Computed properties of WAl3N4 (P3m1)

WAl3N4 was built from WMo3N4 (P-6m2; itself made from MoN by substitution) by rearranging the Mo and W atoms into a pattern of space group P3m1, then replacing Mo by Al.

How was it computed?
The geometry is from LDA (420 eV cutoff) under symmetry constraints. Values from the machine-learned potential PET-OMAD-S follow a separate relaxation.

Computing times, on virtual CPUs of a shared Intel Xeon (Granite Rapids) server
Method | k-points | One run
LDA | 12×12×2 | 76 s on 1 CPU
r2SCAN+D3(BJ) | 12×12×2 | 70 s on 1 CPU
PET-OMAD-S | n/a | under 1 s on 1 CPU
One run is the wall time to compute the 16-atom cell from scratch, at fixed geometry with those k-points, plus any analysis of its bands, orbitals and charges, which differs between methods.

A machine-learned potential finds that this structure, once disturbed, distorts and gains at least 204 meV per atom. The density of states is a broadened average over interpolated bands, and can be 20% or more from the value at the Fermi level itself.

Where are the atoms?
data_WAl3N4
_symmetry_space_group_name_H-M 'P3m1'
_symmetry_Int_Tables_number 156
_cell_length_a 2.8
_cell_length_b 2.8
_cell_length_c 20.665
_cell_angle_alpha 90
_cell_angle_beta 90
_cell_angle_gamma 120
loop_
_atom_site_label
_atom_site_fract_x
_atom_site_fract_y
_atom_site_fract_z
N1 0.3333 0.6667 0.8118
N2 0.6667 0.3333 0.9275
N3 0.6667 0.3333 0.0511
N4 0.3333 0.6667 0.6883
N5 0.3333 0.6667 0.3206
N6 0.6667 0.3333 0.4343
N7 0.6667 0.3333 0.5746
N8 0.3333 0.6667 0.1965
Al1 0 0 0.7531
Al2 0 0 0.9922
Al3 0 0 0.8726
Al4 0 0 0.2535
W1 0 0 0.5038
W2 0 0 0.1231
Al5 0 0 0.6333
Al6 0 0 0.3737

What does the calculation predict?
Property | LDA | PET-OMAD-S
Formation energy (eV/atom) | −1.018 | −0.870
Volume per atom (Å³) | 8.77 | 9.00
Density of states within 0.4 eV of E_F (states/eV per atom) | 0.18 | n/a

It has no band gap in LDA, and the states at the Fermi level are mainly W d and N p.

What is known of its stability?
At 0 K, PET-OMAD-S finds it unstable, with imaginary vibration at the zone centre (down to 96i cm⁻¹).